Crystal record: V3MoC4 (I4/mmm)

V3MoC4 was modelled from Ti3MoC4 (I4/mmm) by replacing Ti by Zr, then replacing Zr by V.

How was it computed?
The geometry is from r2SCAN (our DFT code, 500 eV cutoff) under symmetry constraints. Single-point runs followed with RPA@r2SCAN (VASP). Values from PBEsol (our DFT code) follow a separate relaxation.

Computing times, on virtual CPUs of a shared AMD EPYC server
Method | k-points | One run
r2SCAN (our DFT code) | 10×10×10 | 43 s on 1 CPU
PBEsol (our DFT code) | 10×10×10 | 40 s on 1 CPU
r2SCAN+SOC (our DFT code) | 10×10×10 | 79 s on 2 CPUs
RPA@r2SCAN (VASP) | n/a | not given
One run is the wall time to compute the 8-atom cell from scratch, at fixed geometry with those k-points, plus any analysis of its bands, orbitals and charges, which differs between methods. The RPA's time for a cell covers about twenty starts of its program, on the primitive cell and several k-meshes, which count as one run.

The formation energy's elemental references include diamond-cubic C. The RPA's numerical error is about 5 meV per atom in a crystal with a clear gap and 15 in one without, or at times three times that, so it doesn't resolve smaller differences. The density of states is a broadened average over interpolated bands, and can be 20% or more from the value at the Fermi level itself.

Where are the atoms?
The crystal is tetragonal (I4/mmm). Its primitive cell in JSON:
{"lattice_angstrom": [[-2.1048, 2.1048, 4.1994], [2.1048, -2.1048, 4.1994], [2.1048, 2.1048, -4.1994]], "species": ["C", "C", "C", "C", "V", "V", "V", "Mo"], "fractional": [[0.5, 0.0, 0.5], [0.0, 0.5, 0.5], [0.2445, 0.2445, 0.0], [0.7555, 0.7555, 0.0], [0.0, 0.0, 0.0], [0.75, 0.25, 0.5], [0.25, 0.75, 0.5], [0.5, 0.5, 0.0]]}

What is known of its stability?
At 0 K, PBEsol finds no imaginary vibration at the zone centre, though the machine-learned potential PET-MAD-S 1.6 finds it unstable, with imaginary vibration at the zone centre (down to 70i cm⁻¹).

What does the calculation predict?
Property | r2SCAN | PBEsol | RPA@r2SCAN
Formation energy (eV/atom) | −0.421 | −0.385 | −0.335
Volume per atom (Å³) | 9.30 | 9.12 | n/a
Bulk modulus (GPa) | 329 | 337 | n/a
Density of states at E_F (states/eV per atom) | 0.54 | 0.55 | n/a

It has no band gap in r2SCAN, and the states at the Fermi level are mainly V d.